Relaxed structures: Hg4Zn4SeSTe6

Biaxial strain was applied to Hg4Zn4SeSTe6 in the (001) plane. Positive strain is tensile. Indices refer to the conventional cell of the ordered crystal (P1). The atoms and the rest of the lattice relaxed, so that the only stress is the imposed one.

Hg4Zn4SeSTe6 (P1), relaxed in r2SCAN (VASP):
16
Lattice="-8.4377 0.0069 -0.0045 -3.9038 7.4883 0.0057 2.2562 3.7314 -7.5887" pbc="T T T"
Te -1.052 3.214 -6.346
Zn -5.248 5.706 -6.312
S -7.258 6.922 -6.307
Zn -2.716 9.343 -6.322
Te -5.424 3.304 -5.069
Hg -0.846 5.717 -5.116
Te -3.293 7.084 -5.061
Hg -6.961 9.22 -5.071
Te -8.339 5.111 -2.554
Se -2.22 1.31 -2.527
Zn -6.099 3.737 -2.536
Zn -4.023 7.51 -2.518
Te -6.715 1.5 -1.251
Hg -8.206 7.598 -1.283
Hg -1.854 3.637 -1.181
Te -4.258 5.151 -1.249

Hg4Zn4SeSTe6 (P1), +1.2% biaxial strain in the (001) plane, relaxed in r2SCAN (VASP):
16
Lattice="-8.539 0.0069 -0.0104 -3.9506 7.5777 0.0006 2.2782 3.7786 -7.5059" pbc="T T T"
Zn -5.324 5.779 -6.254
Zn -2.764 9.462 -6.268
Te -1.062 3.257 -6.232
S -7.343 7.001 -6.232
Te -5.49 3.339 -5.047
Hg -0.859 5.803 -5.045
Te -3.328 7.167 -5.038
Hg -7.058 9.326 -5.03
Se -2.244 1.313 -2.479
Zn -6.182 3.786 -2.522
Te -8.43 5.178 -2.495
Zn -4.074 7.605 -2.502
Te -6.787 1.515 -1.267
Te -4.306 5.209 -1.269
Hg -1.888 3.677 -1.193
Hg -8.309 7.698 -1.248

Hg4Zn4SeSTe6 (P1), +1.2% biaxial strain in the (001) plane, relaxed in PBEsol (VASP):
16
Lattice="-8.4671 0.0001 -0.0071 -3.9113 7.5198 -0.0048 2.2648 3.7599 -7.4499" pbc="T T T"
Te -1.056 3.236 -6.188
Zn -5.269 5.741 -6.201
S -7.283 6.961 -6.18
Zn -2.734 9.392 -6.229
Te -5.439 3.316 -5.015
Hg -0.832 5.762 -5.02
Te -3.287 7.116 -5.002
Hg -6.99 9.258 -4.986
Se -2.23 1.31 -2.456
Zn -6.126 3.755 -2.508
Te -8.362 5.133 -2.477
Zn -4.028 7.545 -2.484
Te -6.728 1.503 -1.254
Te -4.262 5.167 -1.266
Hg -8.227 7.636 -1.254
Hg -1.866 3.647 -1.171

Hg4Zn4SeSTe6 (P1), +2.4% biaxial strain in the (001) plane, relaxed in r2SCAN (VASP):
16
Lattice="-8.6403 0.0069 -0.0145 -3.9975 7.6676 -0.003 2.3018 3.8253 -7.4256" pbc="T T T"
Zn -5.398 5.856 -6.199
S -7.427 7.081 -6.152
Zn -2.808 9.579 -6.222
Te -1.07 3.298 -6.122
Te -5.554 3.374 -5.032
Hg -0.873 5.884 -4.968
Te -3.36 7.253 -5.015
Hg -7.148 9.434 -4.98
Zn -6.264 3.837 -2.518
Zn -4.126 7.696 -2.488
Se -2.268 1.314 -2.428
Te -8.521 5.244 -2.433
Te -6.862 1.534 -1.283
Te -4.353 5.264 -1.292
Hg -1.915 3.714 -1.196
Hg -8.42 7.801 -1.208

Hg4Zn4SeSTe6 (P1), +2.4% biaxial strain in the (001) plane, relaxed in PBEsol (VASP):
16
Lattice="-8.5675 0.0001 -0.0123 -3.9577 7.6089 -0.009 2.2873 3.8062 -7.3686" pbc="T T T"
Zn -2.779 9.511 -6.172
Te -1.068 3.275 -6.081
Zn -5.342 5.815 -6.146
S -7.368 7.04 -6.102
Te -5.502 3.352 -4.993
Hg -0.846 5.84 -4.953
Te -3.32 7.198 -4.979
Hg -7.084 9.366 -4.941
Zn -6.207 3.806 -2.493
Zn -4.08 7.639 -2.468
Se -2.253 1.316 -2.407
Te -8.455 5.195 -2.422
Te -6.798 1.517 -1.27
Te -4.309 5.226 -1.283
Hg -1.899 3.689 -1.174
Hg -8.33 7.732 -1.226

Hg4Zn4SeSTe6 (P1), +3.6% biaxial strain in the (001) plane, relaxed in r2SCAN (VASP):
16
Lattice="-8.7415 0.007 -0.0166 -4.0443 7.7574 -0.0081 2.3272 3.8743 -7.3521" pbc="T T T"
Zn -5.465 5.939 -6.153
Zn -2.85 9.705 -6.165
S -7.507 7.162 -6.079
Te -1.083 3.337 -6.029
Te -5.614 3.417 -5.009
Te -3.389 7.34 -4.993
Hg -0.886 5.961 -4.91
Hg -7.239 9.541 -4.935
Zn -6.338 3.886 -2.501
Zn -4.188 7.788 -2.48
Se -2.294 1.323 -2.38
Te -8.614 5.302 -2.384
Te -6.936 1.548 -1.299
Te -4.401 5.326 -1.302
Hg -1.943 3.758 -1.196
Hg -8.53 7.895 -1.187

Hg4Zn4SeSTe6 (P1), +3.6% biaxial strain in the (001) plane, relaxed in PBEsol (VASP):
16
Lattice="-8.6679 0.0001 -0.0168 -4.0041 7.6981 -0.0129 2.3104 3.8526 -7.292" pbc="T T T"
Zn -5.414 5.888 -6.092
Zn -2.825 9.63 -6.116
Te -1.08 3.314 -5.986
S -7.45 7.119 -6.027
Te -5.567 3.388 -4.97
Te -3.353 7.281 -4.954
Hg -0.861 5.916 -4.894
Hg -7.175 9.475 -4.897
Zn -6.286 3.856 -2.477
Zn -4.132 7.733 -2.452
Se -2.276 1.325 -2.361
Te -8.549 5.255 -2.373
Te -6.868 1.532 -1.283
Te -4.358 5.285 -1.297
Hg -1.929 3.733 -1.173
Hg -8.433 7.826 -1.207

Hg4Zn4SeSTe6 (P1), +3.6% biaxial strain in the (001) plane, other dimensions held, relaxed in r2SCAN (VASP):
16
Lattice="-8.7415 0.007 -0.0048 -4.0443 7.7575 0.0059 2.3375 3.8657 -7.5884" pbc="T T T"
Te -1.093 3.332 -6.287
Zn -5.449 5.94 -6.327
S -7.503 7.171 -6.287
Zn -2.844 9.688 -6.329
Te -5.628 3.418 -5.111
Hg -0.856 5.926 -5.092
Te -3.384 7.334 -5.094
Hg -7.225 9.556 -5.066
Zn -6.343 3.86 -2.553
Se -2.285 1.345 -2.493
Te -8.634 5.291 -2.499
Zn -4.169 7.788 -2.527
Te -6.926 1.537 -1.283
Te -4.427 5.33 -1.285
Hg -8.482 7.869 -1.26
Hg -1.946 3.775 -1.203

Hg4Zn4SeSTe6 (P1), +3.6% biaxial strain in the (001) plane, other dimensions held, relaxed in PBEsol (VASP):
16
Lattice="-8.6679 0.0001 -0.0001 -4.0041 7.6981 0 2.3249 3.8475 -7.5368" pbc="T T T"
Zn -5.394 5.885 -6.278
Zn -2.812 9.614 -6.293
Te -1.085 3.31 -6.243
S -7.443 7.127 -6.239
Te -5.577 3.392 -5.074
Hg -0.826 5.885 -5.072
Te -3.343 7.277 -5.064
Hg -7.155 9.485 -5.031
Se -2.274 1.344 -2.473
Zn -6.284 3.844 -2.531
Te -8.568 5.247 -2.481
Zn -4.119 7.737 -2.516
Te -6.861 1.529 -1.271
Te -4.377 5.295 -1.281
Hg -8.397 7.802 -1.263
Hg -1.927 3.742 -1.185
